Relaxed structures: La2YSb2

In La2YSb2, a fraction x of the Sb atoms was replaced by P. Every composition used one cell of 10 atoms with 4 of these sites, and the atoms and the lattice relaxed.

La4Y2Sb3P (Amm2), relaxed in PBEsol (VASP):
{"group": "Amm2", "cell": {"a": 4.278, "b": 11.506, "c": 11.699}, "sites": [["La", "2a", 0, 0, 0.3489], ["La", "2a", 0, 0, 0.6663], ["La", "4d", 0, 0.1441, 0.9896], ["P", "2b", 0.5, 0, 0.8416], ["Sb", "2b", 0.5, 0, 0.1504], ["Sb", "4e", 0.5, 0.1526, 0.5029], ["Y", "4e", 0.5, 0.2435, 0.7539]]}

La2YSbP (Pmc21), relaxed in PBEsol (VASP):
{"group": "Pmc2_1", "cell": {"a": 4.204, "b": 8.095, "c": 8.044}, "sites": [["La", "2a", 0, 0.0857, 0.8489], ["La", "2a", 0, 0.3782, 0.1528], ["P", "2b", 0.5, 0.0883, 0.1593], ["Sb", "2b", 0.5, 0.4019, 0.845], ["Y", "2b", 0.5, 0.2358, 0.4941]]}

La4Y2SbP3 (Amm2), relaxed in PBEsol (VASP):
{"group": "Amm2", "cell": {"a": 4.117, "b": 11.281, "c": 11.143}, "sites": [["La", "2a", 0, 0, 0.1317], ["La", "2a", 0, 0, 0.8493], ["La", "4d", 0, 0.1561, 0.5091], ["P", "2b", 0.5, 0, 0.661], ["P", "4e", 0.5, 0.1584, 0.9992], ["Sb", "2b", 0.5, 0, 0.3458], ["Y", "4e", 0.5, 0.2432, 0.7478]]}

La2YP2 (P4/mbm), relaxed in PBEsol (VASP):
{"group": "P4/mbm", "cell": {"a": 7.77, "c": 4.054}, "sites": [["La", "4g", 0.1487, 0.6487, 0], ["P", "4h", 0.159, 0.341, 0.5], ["Y", "2b", 0, 0, 0.5]]}
